Computed properties of BaSr3Mg2AsP3 (Cm)

This crystal was modelled from Ba2MgAs2 (Cmc21) by replacing 75% of the Ba by Sr in an ordered pattern, then replacing 75% of the As by P in an ordered pattern.

We optimised the atoms and lattice with plane-wave r2SCAN in our DFT code, keeping the symmetry. We then ran the hybrid HSE06 (VASP) on the result. For comparison we relaxed it with PBEsol (our DFT code) and mBEEF (VASP).

Computing times, on virtual CPUs of a shared AMD EPYC server
Method | k-points | One run
r2SCAN (our DFT code) | 6×3×6 | 2 min on 1 CPU
PBEsol (our DFT code) | 6×3×6 | 63 s on 1 CPU
mBEEF (VASP) | 6×3×6 | not given
HSE06 (VASP) | 3×2×3 | not given
One run is the wall time to compute the 10-atom cell from scratch, at fixed geometry with those k-points, plus any analysis of its bands, orbitals and charges, which differs between methods.

The formation energy's elemental references include orthorhombic P. mBEEF is a meta-GGA that was fitted to molecules, solids and adsorption together. mBEEF typically makes a semiconductor's gap 0.5 eV too narrow.

The crystal is monoclinic (Cm). Its primitive cell in POSCAR format:
BaSr3Mg2AsP3
1.0
0 -4.3738 0
-7.9305 0 0.0129
-0.0849 -2.1869 -8.195
Mg P As Ba Sr
2 3 1 1 3
Direct
0.4025 0.6419 0.1951
0.5949 0.1444 0.8101
0.1741 0.2157 0.6519
0.828 0.7175 0.3441
0.4401 0.2957 0.1198
0.5574 0.8097 0.8851
0.045 0.4971 0.91
0.9554 0.9984 0.0892
0.206 0.8444 0.588
0.7967 0.3382 0.4067

Band gap (eV): r2SCAN gives 1.47, HSE06 gives 1.82, PBEsol gives 1.04, mBEEF gives 1.70
Formation energy (eV/atom): r2SCAN gives −1.222, PBEsol gives −1.044, mBEEF gives −1.182
Volume per atom (Å³): r2SCAN gives 28.43, PBEsol gives 27.51, mBEEF gives 28.46
Mean static permittivity: r2SCAN gives 14.5
Harmonic-mean electron mass (m_e): r2SCAN gives 0.434, PBEsol gives 0.401
Harmonic-mean hole mass (m_e): r2SCAN gives 0.55, PBEsol gives 0.46

In r2SCAN the gap is indirect; the valence edge is mainly As p and P p.

At 0 K, r2SCAN finds no imaginary vibration at the zone centre.